Relaxed structures: ZrNb2WC4

In ZrNb2WC4, every Nb atom was replaced by Ti or Ta. Each began in the structure of ZrNb2WC4, and the atoms and the lattice relaxed within its symmetry.

ZrNb2WC4 (C2/m), relaxed in PBEsol (our DFT code):
{"group": "C2/m", "cell": {"a": 10.479, "b": 3.156, "c": 5.476, "beta": 100.14}, "sites": [["C", "4i", 0.1235, 0.5, 0.8847], ["C", "4i", 0.1275, 0, 0.3659], ["Nb", "4i", 0.2492, 0, 0.7517], ["W", "2a", 0, 0, 0], ["Zr", "2d", 0, 0.5, 0.5]]}

ZrNb2WC4 (C2/m), relaxed in SOGGA11 (VASP):
{"group": "C2/m", "cell": {"a": 10.552, "b": 3.178, "c": 5.519, "beta": 100.14}, "sites": [["C", "4i", 0.1239, 0.5, 0.8849], ["C", "4i", 0.1278, 0, 0.3659], ["Nb", "4i", 0.2496, 0.5, 0.2474], ["W", "2a", 0, 0, 0], ["Zr", "2d", 0, 0.5, 0.5]]}

ZrNb2WC4 (C2/m), relaxed in r2SCAN+D3(BJ)+SOC (our DFT code):
{"group": "C2/m", "cell": {"a": 10.513, "b": 3.167, "c": 5.499, "beta": 100.12}, "sites": [["C", "4i", 0.1234, 0.5, 0.8848], ["C", "4i", 0.1275, 0, 0.3658], ["Nb", "4i", 0.25, 0, 0.7528], ["W", "2a", 0, 0, 0], ["Zr", "2d", 0, 0.5, 0.5]]}

ZrNb2WC4 (C2/m), relaxed in HSE06 (our DFT code):
{"group": "C2/m", "cell": {"a": 10.479, "b": 3.157, "c": 5.493, "beta": 100.08}, "sites": [["C", "4i", 0.1238, 0.5, 0.8843], ["C", "4i", 0.128, 0, 0.3667], ["Nb", "4i", 0.25, 0, 0.7535], ["W", "2a", 0, 0, 0], ["Zr", "2d", 0, 0.5, 0.5]]}

ZrNb2WC4 (C2/m), relaxed in HISS (our DFT code):
{"group": "C2/m", "cell": {"a": 10.448, "b": 3.147, "c": 5.478, "beta": 100.05}, "sites": [["C", "4i", 0.1239, 0.5, 0.8843], ["C", "4i", 0.1281, 0, 0.3667], ["Nb", "4i", 0.2499, 0.5, 0.2459], ["W", "2a", 0, 0, 0], ["Zr", "2d", 0, 0.5, 0.5]]}

ZrTi2WC4 (C2/m), relaxed in PBEsol (our DFT code):
{"group": "C2/m", "cell": {"a": 10.272, "b": 3.11, "c": 5.397, "beta": 100.28}, "sites": [["C", "4i", 0.127, 0.5, 0.8862], ["C", "4i", 0.1304, 0, 0.365], ["Ti", "4i", 0.2477, 0, 0.7526], ["W", "2a", 0, 0, 0], ["Zr", "2d", 0, 0.5, 0.5]]}

ZrTi2WC4 (C2/m), relaxed in SOGGA11 (VASP):
{"group": "C2/m", "cell": {"a": 10.409, "b": 3.151, "c": 5.466, "beta": 100.3}, "sites": [["C", "4i", 0.1246, 0.5, 0.8857], ["C", "4i", 0.1281, 0, 0.364], ["Ti", "4i", 0.2482, 0, 0.7524], ["W", "2a", 0, 0, 0], ["Zr", "2d", 0, 0.5, 0.5]]}

ZrTi2WC4 (C2/m), relaxed in r2SCAN+D3(BJ)+SOC (our DFT code):
{"group": "C2/m", "cell": {"a": 10.31, "b": 3.12, "c": 5.415, "beta": 100.29}, "sites": [["C", "4i", 0.1267, 0.5, 0.8864], ["C", "4i", 0.1301, 0, 0.3645], ["Ti", "4i", 0.248, 0, 0.753], ["W", "2a", 0, 0, 0], ["Zr", "2d", 0, 0.5, 0.5]]}

ZrTi2WC4 (C2/m), relaxed in HSE06 (our DFT code):
{"group": "C2/m", "cell": {"a": 10.298, "b": 3.113, "c": 5.404, "beta": 100.29}, "sites": [["C", "4i", 0.1272, 0.5, 0.8863], ["C", "4i", 0.1304, 0, 0.3649], ["Ti", "4i", 0.2478, 0, 0.7528], ["W", "2a", 0, 0, 0], ["Zr", "2d", 0, 0.5, 0.5]]}

ZrTi2WC4 (C2/m), relaxed in HISS (our DFT code):
{"group": "C2/m", "cell": {"a": 10.268, "b": 3.104, "c": 5.388, "beta": 100.31}, "sites": [["C", "4i", 0.1272, 0.5, 0.8865], ["C", "4i", 0.1304, 0, 0.3645], ["Ti", "4i", 0.248, 0, 0.7532], ["W", "2a", 0, 0, 0], ["Zr", "2d", 0, 0.5, 0.5]]}

ZrTa2WC4 (C2/m), relaxed in PBEsol (our DFT code):
{"group": "C2/m", "cell": {"a": 10.474, "b": 3.151, "c": 5.468, "beta": 100.03}, "sites": [["C", "4i", 0.1254, 0.5, 0.884], ["C", "4i", 0.1294, 0, 0.368], ["Ta", "4i", 0.2491, 0, 0.7517], ["W", "2a", 0, 0, 0], ["Zr", "2d", 0, 0.5, 0.5]]}

ZrTa2WC4 (C2/m), relaxed in SOGGA11 (VASP):
{"group": "C2/m", "cell": {"a": 10.585, "b": 3.186, "c": 5.531, "beta": 100.02}, "sites": [["C", "4i", 0.1253, 0.5, 0.8837], ["C", "4i", 0.1292, 0, 0.3685], ["Ta", "4i", 0.2498, 0, 0.7521], ["W", "2a", 0, 0, 0], ["Zr", "2d", 0, 0.5, 0.5]]}

ZrTa2WC4 (C2/m), relaxed in r2SCAN+D3(BJ)+SOC (our DFT code):
{"group": "C2/m", "cell": {"a": 10.497, "b": 3.158, "c": 5.488, "beta": 99.99}, "sites": [["C", "4i", 0.1259, 0.5, 0.8839], ["C", "4i", 0.1301, 0, 0.3687], ["Ta", "4i", 0.2499, 0, 0.753], ["W", "2a", 0, 0, 0], ["Zr", "2d", 0, 0.5, 0.5]]}

ZrTa2WC4 (C2/m), relaxed in HSE06 (our DFT code):
{"group": "C2/m", "cell": {"a": 10.483, "b": 3.155, "c": 5.49, "beta": 99.97}, "sites": [["C", "4i", 0.1256, 0.5, 0.8835], ["C", "4i", 0.1298, 0, 0.3692], ["Ta", "4i", 0.25, 0, 0.7533], ["W", "2a", 0, 0, 0], ["Zr", "2d", 0, 0.5, 0.5]]}

ZrTa2WC4 (C2/m), relaxed in HISS (our DFT code):
{"group": "C2/m", "cell": {"a": 10.45, "b": 3.145, "c": 5.476, "beta": 99.94}, "sites": [["C", "4i", 0.1258, 0.5, 0.8834], ["C", "4i", 0.1301, 0, 0.3696], ["Ta", "4i", 0.2498, 0.5, 0.2461], ["W", "2a", 0, 0, 0], ["Zr", "2d", 0, 0.5, 0.5]]}
